Crystal record: CaPdSn (P4/nmm)

CaPdSn was derived from CaNiGe (P4/nmm) by replacing Ge by Sn, then replacing Ni by Pd.

Structure relaxed by r2SCAN in a DFT program. Relaxed separately: the hybrid HSE06, PBEsol and the machine-learned potential SevenNet-l3i5.

Computing times, on virtual CPUs of a shared AMD EPYC server
Method | k-points | One run
r2SCAN | 9×9×6 | 49 s on 1 CPU
PBEsol | 9×9×6 | 28 s on 1 CPU
r2SCAN+rVV10 | 9×9×6 | 34 s on 1 CPU
HISS | 7×7×5 | 50 s on 4 CPUs
HSE06 | 7×7×5 | 45 s on 4 CPUs
SevenNet-l3i5 | n/a | under 1 s on 1 CPU
One run is the wall time to compute the 6-atom cell from scratch, at fixed geometry with those k-points, plus any analysis of its bands, orbitals and charges, which differs between methods.

HSE06 tends to make a metal's bands too wide and its moments too large, so a GGA is often nearer to measurement. The density of states is a broadened average over interpolated bands, and can be 20% or more from the value at the Fermi level itself.

The crystal is tetragonal (P4/nmm). Its primitive cell in extended XYZ format, in Å:
6
Lattice="4.6218 0 0 0 4.6218 0 0 0 6.8739" pbc="T T T"
Ca 2.311 0 2.125
Ca 0 2.311 4.749
Pd 0 0 0
Pd 2.311 2.311 0
Sn 2.311 0 5.447
Sn 0 2.311 1.427

Property | r2SCAN | HSE06 | PBEsol | SevenNet-l3i5
Formation energy (eV/atom) | −0.765 | −0.806 | −0.750 | −0.758
Volume per atom (Å³) | 24.47 | 24.69 | 23.78 | 25.00
Bulk modulus (GPa) | n/a | 54 | 56 | 40
Density of states at E_F (states/eV per atom) | 0.60 | 0.50 | 0.63 | n/a
Shear modulus (GPa) | n/a | n/a | 20 | 11
Debye temperature from elasticity (K) | n/a | n/a | 210 | 160
Highest phonon at Γ (cm⁻¹) | 187 | 187 | 187 | 158

It has no band gap in r2SCAN, and the states at the Fermi level are mainly Sn p and Pd d. It has none in HISS or HSE06 either.

At 0 K, r2SCAN finds no imaginary vibration at the zone centre.